Triclinic SnPbGe2Si2 from first principles

SnPbGe2Si2 was modelled from SnGeSi (C2/m; itself made from Ge by substitution) by replacing 50% of the Sn by Pb in an ordered pattern.

The geometry is from r2SCAN (our DFT code, 500 eV cutoff) under symmetry constraints. Values from PBEsol (our DFT code) and the machine-learned potential MACE-MPA-0 follow a separate relaxation.

Computing times, on virtual CPUs of a shared AMD EPYC server
Method | k-points | One run
r2SCAN (our DFT code) | 5×4×5 | 2.8 min on 1 CPU
PBEsol (our DFT code) | 5×4×5 | 1.9 min on 1 CPU
LAK (VASP) | 5×4×5 | not given
HSE06 (our DFT code) | 5×4×5 | 67 s on 6 CPUs
MACE-MPA-0 | n/a | under 1 s on 1 CPU
One run is the wall time to compute the 12-atom cell from scratch, at fixed geometry with those k-points, plus any analysis of its bands, orbitals and charges, which differs between methods.

Triclinic, P-1 (No. 2), with a = 7.248 Å, b = 7.298 Å, c = 7.304 Å, α = 100.4°, β = 99.7°, γ = 119.7°
Si 2i (0.065, 0.578, 0.178), 2i (0.565, 0.083, 0.676)
Ge 2i (0.205, 0.380, 0.700), 2i (0.287, 0.114, 0.792)
Pb 2i (0.409, 0.221, 0.184)
Sn 2i (0.083, 0.279, 0.318)

Property | Method and value
Formation energy (eV/atom) | r2SCAN gives 0.157, PBEsol gives 0.167, MACE-MPA-0 gives 0.161
Volume per atom (Å³) | r2SCAN gives 26.22, PBEsol gives 26.04, MACE-MPA-0 gives 26.39
Bulk modulus (GPa) | PBEsol gives 57, MACE-MPA-0 gives 49
Shear modulus (GPa) | PBEsol gives 32, MACE-MPA-0 gives 20
Debye temperature from elasticity (K) | PBEsol gives 267, MACE-MPA-0 gives 211

It has no band gap in r2SCAN.

At 0 K, r2SCAN finds no imaginary vibration at the zone centre. In r2SCAN it is unstable against its elements.